Relaxed structures: SnHg3Se4

In SnHg3Se4, one Hg atom in 12 (site 2 of 2) was replaced by Li, In or Au. All runs used one cell of 32 atoms, in which the atoms and the lattice relaxed.

SnHg3Se4 (I-42m), relaxed in r2SCAN+D3(BJ)-ATM:
{"group": "I-42m", "cell": {"a": 6.308, "c": 12.546}, "sites": [["Hg", "2a", 0, 0, 0], ["Hg", "4d", 0, 0.5, 0.25], ["Se", "8i", 0.2372, 0.2372, 0.8691], ["Sn", "2b", 0, 0, 0.5]]}

Li substituting for Hg (site 2 of 2) in SnHg3Se4 (I-42m), 1 in 12, relaxed in r2SCAN:
{"group": "I-4", "cell": {"a": 8.884, "c": 25.021}, "sites": [["Hg", "2b", 0, 0, 0.5], ["Hg", "2c", 0, 0.5, 0.25], ["Hg", "2d", 0, 0.5, 0.75], ["Hg", "4e", 0, 0, 0.2532], ["Hg", "4f", 0, 0.5, 0.5096], ["Hg", "8g", 0.2409, 0.2454, 0.8783], ["Li", "2a", 0, 0, 0], ["Se", "8g", 0.0024, 0.7621, 0.9397], ["Se", "8g", 0.0101, 0.753, 0.1904], ["Se", "8g", 0.0143, 0.747, 0.6878], ["Se", "8g", 0.0161, 0.256, 0.4427], ["Sn", "8g", 0.2427, 0.7494, 0.3756]]}

Li substituting for Hg (site 2 of 2) in SnHg3Se4 (I-42m), 1 in 12, relaxed in PBEsol:
{"group": "I-4", "cell": {"a": 8.817, "c": 24.801}, "sites": [["Hg", "2b", 0, 0, 0.5], ["Hg", "2c", 0, 0.5, 0.25], ["Hg", "2d", 0, 0.5, 0.75], ["Hg", "4e", 0, 0, 0.2515], ["Hg", "4f", 0, 0.5, 0.5067], ["Hg", "8g", 0.2413, 0.2485, 0.8777], ["Li", "2a", 0, 0, 0], ["Se", "8g", 0.0032, 0.2393, 0.9415], ["Se", "8g", 0.0107, 0.7516, 0.1897], ["Se", "8g", 0.0125, 0.7485, 0.6884], ["Se", "8g", 0.0133, 0.254, 0.4414], ["Sn", "8g", 0.248, 0.7496, 0.3762]]}

Li substituting for Hg (site 2 of 2) in SnHg3Se4 (I-42m), 1 in 12, relaxed in HSE06:
{"group": "I-4", "cell": {"a": 8.896, "c": 25.016}, "sites": [["Hg", "2b", 0, 0, 0.5], ["Hg", "2c", 0, 0.5, 0.25], ["Hg", "2d", 0, 0.5, 0.75], ["Hg", "4e", 0, 0, 0.2517], ["Hg", "4f", 0, 0.5, 0.5069], ["Hg", "8g", 0.2408, 0.2473, 0.8784], ["Li", "2a", 0, 0, 0], ["Se", "8g", 0.0012, 0.241, 0.9406], ["Se", "8g", 0.0129, 0.7518, 0.1902], ["Se", "8g", 0.0139, 0.2536, 0.4415], ["Se", "8g", 0.0154, 0.7482, 0.6886], ["Sn", "8g", 0.2468, 0.7498, 0.3752]]}

In substituting for Hg (site 2 of 2) in SnHg3Se4 (I-42m), 1 in 12, relaxed in r2SCAN:
{"group": "I-4", "cell": {"a": 8.746, "c": 26.031}, "sites": [["Hg", "2b", 0, 0, 0.5], ["Hg", "2c", 0, 0.5, 0.25], ["Hg", "2d", 0, 0.5, 0.75], ["Hg", "4e", 0, 0, 0.2395], ["Hg", "4f", 0, 0.5, 0.0139], ["Hg", "8g", 0.2257, 0.2485, 0.3745], ["In", "2a", 0, 0, 0], ["Se", "8g", 0.0023, 0.2598, 0.1844], ["Se", "8g", 0.0215, 0.7609, 0.6952], ["Se", "8g", 0.0276, 0.7608, 0.4322], ["Se", "8g", 0.0502, 0.2518, 0.9488], ["Sn", "8g", 0.208, 0.7296, 0.8719]]}

In substituting for Hg (site 2 of 2) in SnHg3Se4 (I-42m), 1 in 12, relaxed in PBEsol:
{"group": "I-4", "cell": {"a": 8.81, "c": 25.404}, "sites": [["Hg", "2b", 0, 0, 0.5], ["Hg", "2c", 0, 0.5, 0.25], ["Hg", "2d", 0, 0.5, 0.75], ["Hg", "4e", 0, 0, 0.2446], ["Hg", "4f", 0, 0.5, 0.0082], ["Hg", "8g", 0.2374, 0.2491, 0.3733], ["In", "2a", 0, 0, 0], ["Se", "8g", 0.0035, 0.7449, 0.1872], ["Se", "8g", 0.0056, 0.7563, 0.4356], ["Se", "8g", 0.0143, 0.7551, 0.6929], ["Se", "8g", 0.033, 0.2512, 0.9451], ["Sn", "8g", 0.2299, 0.7403, 0.8747]]}

In substituting for Hg (site 2 of 2) in SnHg3Se4 (I-42m), 1 in 12, relaxed in HSE06:
{"group": "I-4", "cell": {"a": 8.888, "c": 25.599}, "sites": [["Hg", "2b", 0, 0, 0.5], ["Hg", "2c", 0, 0.5, 0.25], ["Hg", "2d", 0, 0.5, 0.75], ["Hg", "4e", 0, 0, 0.2444], ["Hg", "4f", 0, 0.5, 0.0102], ["Hg", "8g", 0.2368, 0.2499, 0.3731], ["In", "2a", 0, 0, 0], ["Se", "8g", 0.0034, 0.7443, 0.1874], ["Se", "8g", 0.0066, 0.757, 0.435], ["Se", "8g", 0.0169, 0.7557, 0.6933], ["Se", "8g", 0.0413, 0.2496, 0.9473], ["Sn", "8g", 0.2271, 0.7391, 0.8746]]}

Au substituting for Hg (site 2 of 2) in SnHg3Se4 (I-42m), 1 in 12, relaxed in r2SCAN:
{"group": "I-4", "cell": {"a": 8.913, "c": 24.973}, "sites": [["Au", "2a", 0, 0, 0], ["Hg", "2b", 0, 0, 0.5], ["Hg", "2c", 0, 0.5, 0.25], ["Hg", "2d", 0, 0.5, 0.75], ["Hg", "4e", 0, 0, 0.2438], ["Hg", "4f", 0, 0.5, 0.5069], ["Hg", "8g", 0.242, 0.7531, 0.6229], ["Se", "8g", 0.0021, 0.2532, 0.4403], ["Se", "8g", 0.0081, 0.7452, 0.1863], ["Se", "8g", 0.012, 0.7551, 0.6922], ["Se", "8g", 0.0156, 0.2408, 0.9418], ["Sn", "8g", 0.2427, 0.7454, 0.8763]]}

Au substituting for Hg (site 2 of 2) in SnHg3Se4 (I-42m), 1 in 12, relaxed in PBEsol:
{"group": "I-4", "cell": {"a": 8.835, "c": 24.801}, "sites": [["Au", "2a", 0, 0, 0], ["Hg", "2b", 0, 0, 0.5], ["Hg", "2c", 0, 0.5, 0.25], ["Hg", "2d", 0, 0.5, 0.75], ["Hg", "4e", 0, 0, 0.2475], ["Hg", "4f", 0, 0.5, 0.5063], ["Hg", "8g", 0.2453, 0.7492, 0.6235], ["Se", "8g", 0.0079, 0.2535, 0.4409], ["Se", "8g", 0.0092, 0.752, 0.6904], ["Se", "8g", 0.0093, 0.7481, 0.188], ["Se", "8g", 0.0121, 0.2401, 0.9416], ["Sn", "8g", 0.2464, 0.749, 0.8769]]}

Au substituting for Hg (site 2 of 2) in SnHg3Se4 (I-42m), 1 in 12, relaxed in r2SCAN+D3(BJ)-ATM:
{"group": "I-4", "cell": {"a": 8.881, "c": 24.859}, "sites": [["Au", "2a", 0, 0, 0], ["Hg", "2b", 0, 0, 0.5], ["Hg", "2c", 0, 0.5, 0.25], ["Hg", "2d", 0, 0.5, 0.75], ["Hg", "4e", 0, 0, 0.2438], ["Hg", "4f", 0, 0.5, 0.507], ["Hg", "8g", 0.2415, 0.7529, 0.6231], ["Se", "8g", 0.0031, 0.2535, 0.4405], ["Se", "8g", 0.0084, 0.7452, 0.1863], ["Se", "8g", 0.0113, 0.7551, 0.6922], ["Se", "8g", 0.0156, 0.2406, 0.9416], ["Sn", "8g", 0.2433, 0.7459, 0.8765]]}

Au substituting for Hg (site 2 of 2) in SnHg3Se4 (I-42m), 1 in 12, relaxed in HSE06:
{"group": "I-4", "cell": {"a": 8.917, "c": 24.983}, "sites": [["Au", "2a", 0, 0, 0], ["Hg", "2b", 0, 0, 0.5], ["Hg", "2c", 0, 0.5, 0.25], ["Hg", "2d", 0, 0.5, 0.75], ["Hg", "4e", 0, 0, 0.2497], ["Hg", "4f", 0, 0.5, 0.5051], ["Hg", "8g", 0.2458, 0.2538, 0.8769], ["Se", "8g", 0.0084, 0.7502, 0.6895], ["Se", "8g", 0.0089, 0.2436, 0.941], ["Se", "8g", 0.0105, 0.2521, 0.4406], ["Se", "8g", 0.0133, 0.75, 0.1894], ["Sn", "8g", 0.2474, 0.2482, 0.1236]]}
